Relaxed structures: GaAlPSb

Films of GaAlPSb with (11-20) faces were cut to different thicknesses. Each has the bulk's composition, and bare surfaces. Indices refer to the conventional cell of the ordered crystal (P3m1). The in-plane lattice was held at the bulk's, and all atoms relaxed.

The (11-20) surface of GaAlPSb (P3m1), 4.1 Å film, relaxed in PBEsol (VASP):
8
Lattice="6.7762 0 0 0 7.0803 0 0 0 15.0439" pbc="T T F"
Sb 4.368 5.777 6.019
P 0.99 3.648 6.582
Ga 6.711 5.626 7.165
Al 3.176 3.83 7.321
Al 3.176 0.29 7.723
Ga 6.711 2.086 7.879
P 0.99 0.108 8.461
Sb 4.368 2.237 9.025

The (11-20) surface of GaAlPSb (P3m1), 6.1 Å film, relaxed in PBEsol (VASP):
12
Lattice="6.7762 0 0 0 7.0803 0 0 0 17.0877" pbc="T T F"
Sb 4.287 6.116 6.096
P 0.891 3.483 6.486
Al 3.141 3.902 6.883
Ga 6.682 5.531 6.993
Sb 4.375 2.25 8.544
Ga 0.305 2.415 8.544
Al 3.342 6.838 8.544
P 0.936 7.077 8.544
Ga 6.682 5.531 10.095
Al 3.141 3.902 10.204
P 0.891 3.483 10.602
Sb 4.287 6.116 10.992

The (11-20) surface of GaAlPSb (P3m1), 6.1 Å film, relaxed in PBE (CP2K):
12
Lattice="6.8553 0 0 0 7.1977 0 0 0 17.0877" pbc="T T F"
Sb 4.314 6.204 6.076
P 0.91 3.545 6.458
Al 3.173 3.957 6.847
Ga 6.763 5.629 6.967
Sb 4.413 2.307 8.544
Ga 0.336 2.44 8.544
Al 3.386 6.979 8.544
P 0.96 7.186 8.544
Ga 6.763 5.629 10.121
Al 3.173 3.957 10.241
P 0.91 3.545 10.629
Sb 4.314 6.204 11.011

The (11-20) surface of GaAlPSb (P3m1), 8.2 Å film, relaxed in PBEsol (VASP):
16
Lattice="6.7762 0 0 0 7.0803 0 0 0 19.1316" pbc="T T F"
Sb 4.285 6.028 5.927
P 0.89 3.55 6.68
Al 3.137 3.978 7.066
Ga 6.587 5.569 7.105
Al 3.309 6.923 8.262
P 0.926 0.014 8.519
Ga 0.246 2.359 8.608
Sb 4.334 2.261 8.655
Sb 4.334 5.801 10.476
Ga 0.246 5.899 10.523
P 0.926 3.554 10.613
Al 3.309 3.383 10.87
Ga 6.587 2.029 12.027
Al 3.137 0.438 12.065
P 0.89 0.01 12.452
Sb 4.285 2.487 13.205

The (11-20) surface of GaAlPSb (P3m1), 8.2 Å film, relaxed in PBE (CP2K):
16
Lattice="6.8553 0 0 0 7.1977 0 0 0 19.1316" pbc="T T F"
Sb 4.324 6.16 5.916
P 0.917 3.584 6.586
Al 3.17 4.041 6.961
Ga 6.698 5.639 7.02
Al 3.35 7.072 8.28
Ga 0.233 2.373 8.543
P 0.939 7.178 8.516
Sb 4.359 2.34 8.603
Sb 4.359 5.939 10.528
P 0.939 3.579 10.616
Ga 0.233 5.972 10.588
Al 3.35 3.473 10.851
Ga 6.698 2.04 12.111
Al 3.17 0.442 12.171
P 0.917 7.183 12.546
Sb 4.324 2.561 13.216
